Relaxed structures: Zr3GeO8

In Zr3GeO8, one O atom in 16 (4-fold site) was replaced by H or Br. All runs used one cell of 24 atoms, in which the atoms and the lattice relaxed.

H substituting for O (4-fold site) in Zr3GeO8 (Fmm2), 1 in 16, spin-polarized, relaxed in HSE06 (VASP):
24
Lattice="-2.5344 2.5344 5.234 2.4948 -2.4948 5.1961 5.0239 5.0239 0" pbc="T T T"
O 1.461 1.429 0.909
O 3.595 3.563 0.909
O 1.498 1.499 3.549
O 3.525 3.526 3.549
O 3.952 1.072 4.225
O -1.142 1.142 4.303
O 1.052 3.971 4.256
H 1.145 -1.145 4.447
Ge -0.005 0.005 5.174
Zr 2.503 2.521 5.195
Ge -0.01 5.034 5.21
Zr -2.481 2.481 5.256
O 1.024 1.158 6.172
O 3.866 4 6.172
O 1.468 -1.468 6.844
O 3.489 1.535 6.849
O 1.486 3.538 6.806
O -1.59 1.59 7.06
Zr 2.453 0.036 7.816
Zr 0.029 2.568 7.784
Zr 4.988 2.571 7.816
Zr 2.456 4.995 7.784
O 0.925 1.04 8.773
O 3.984 4.099 8.773

H substituting for O (4-fold site) in Zr3GeO8 (Fmm2), 1 in 16, spin-polarized, relaxed in PBEsol (VASP):
24
Lattice="-2.5238 2.5238 5.2096 2.493 -2.493 5.1801 5.0333 5.0333 0" pbc="T T T"
O 1.447 1.428 0.924
O 3.605 3.586 0.924
O 1.494 1.487 3.55
O 3.547 3.54 3.55
O 3.954 1.079 4.194
O 1.069 3.964 4.223
O -1.126 1.126 4.262
H 1.114 -1.114 4.37
Ge 0.012 -0.012 5.172
Zr -2.464 2.464 5.235
Zr 2.514 2.519 5.178
Ge 0.005 5.028 5.198
O 1.055 1.165 6.17
O 3.868 3.978 6.17
O 1.457 -1.457 6.787
O 3.509 1.524 6.816
O 1.48 3.554 6.762
O -1.572 1.572 7.009
Zr 2.46 0.032 7.786
Zr 0.045 2.558 7.755
Zr 5.001 2.573 7.786
Zr 2.476 4.988 7.755
O 0.929 1.03 8.759
O 4.004 4.104 8.759

H substituting for O (4-fold site) in Zr3GeO8 (Fmm2), 1 in 16, spin-polarized, relaxed in r2SCAN (VASP):
24
Lattice="-2.539 2.539 5.2526 2.5041 -2.5041 5.219 5.0405 5.0405 0" pbc="T T T"
O 1.461 1.433 0.913
O 3.608 3.579 0.913
O 1.503 1.502 3.562
O 3.539 3.537 3.562
O 3.964 1.076 4.242
O -1.142 1.142 4.32
O 1.059 3.981 4.271
H 1.144 -1.144 4.47
Ge 0.001 -0.001 5.193
Zr 2.514 2.527 5.215
Ge -0.008 5.048 5.23
Zr -2.485 2.485 5.276
O 1.035 1.156 6.194
O 3.885 4.005 6.194
O 1.494 3.547 6.83
O 1.476 -1.476 6.875
O 3.504 1.536 6.877
O -1.59 1.59 7.088
Zr 2.464 0.033 7.848
Zr 0.034 2.572 7.814
Zr 5.007 2.576 7.848
Zr 2.469 5.007 7.814
O 0.929 1.04 8.808
O 4.001 4.112 8.808

Br substituting for O (4-fold site) in Zr3GeO8 (Fmm2), 1 in 16, spin-polarized, relaxed in HSE06 (VASP):
24
Lattice="-2.7879 2.7879 5.4994 2.4472 -2.4472 5.1732 5.0139 5.0139 0" pbc="T T T"
O 1.582 1.317 0.846
O 3.697 3.432 0.846
Zr 2.558 0.321 2.594
Zr 4.692 2.456 2.594
O 1.395 1.773 3.604
O 3.241 3.619 3.604
O 3.897 1.116 4.218
Br 0.806 -0.806 4.324
O 0.846 4.168 4.42
O -1.345 1.345 4.509
Zr 2.349 2.665 5.31
Ge -0.21 5.224 5.384
Zr -2.688 2.688 5.46
Ge -0.574 0.574 5.891
O 0.987 1.206 6.309
O 3.808 4.027 6.309
O 3.4 1.614 6.9
O -1.614 1.614 7.001
O 1.428 3.586 7.001
O 1.461 -1.461 7.109
Zr 2.208 0.287 7.975
Zr 4.727 2.806 7.975
O 0.682 1.312 8.943
O 3.702 4.331 8.943

Br substituting for O (4-fold site) in Zr3GeO8 (Fmm2), 1 in 16, spin-polarized, relaxed in PBEsol (VASP):
24
Lattice="-2.7487 2.7487 5.4502 2.4606 -2.4606 5.1754 5.0249 5.0249 0" pbc="T T T"
O 1.577 1.315 0.864
O 3.71 3.448 0.864
Zr 2.569 0.285 2.581
Zr 4.74 2.456 2.581
O 1.42 1.74 3.58
O 3.285 3.605 3.58
O 3.893 1.132 4.201
Br 0.82 -0.82 4.31
O 0.895 4.13 4.369
O -1.324 1.324 4.46
Zr 2.394 2.631 5.269
Ge -0.176 5.201 5.338
Zr -2.666 2.666 5.452
Ge -0.536 0.536 5.842
O 1.017 1.202 6.307
O 3.823 4.008 6.307
O 3.441 1.584 6.868
O -1.58 1.58 6.979
O 1.46 3.565 6.951
O 1.505 -1.505 7.061
Zr 2.251 0.251 7.949
Zr 4.774 2.774 7.949
O 0.73 1.28 8.922
O 3.745 4.295 8.922

Br substituting for O (4-fold site) in Zr3GeO8 (Fmm2), 1 in 16, spin-polarized, relaxed in r2SCAN (VASP):
24
Lattice="-2.7758 2.7758 5.5019 2.4623 -2.4623 5.2018 5.0373 5.0373 0" pbc="T T T"
O 1.586 1.325 0.857
O 3.713 3.451 0.857
O -0.97 0.97 1.923
Zr 2.574 0.308 2.599
Zr 4.729 2.463 2.599
O 1.412 1.765 3.61
O 3.272 3.625 3.61
O 3.911 1.126 4.241
Br 0.815 -0.815 4.344
O 0.873 4.164 4.425
O -1.336 1.336 4.51
Zr 2.382 2.655 5.317
Ge -0.192 5.23 5.389
Zr -2.683 2.683 5.479
Ge -0.557 0.557 5.897
O 1.002 1.208 6.338
O 3.829 4.036 6.338
O 3.434 1.603 6.924
O -1.602 1.602 7.019
O 1.459 3.578 7.016
Zr 2.239 0.268 8.002
Zr 4.769 2.798 8.002
O 0.712 1.297 8.974
O 3.74 4.325 8.974
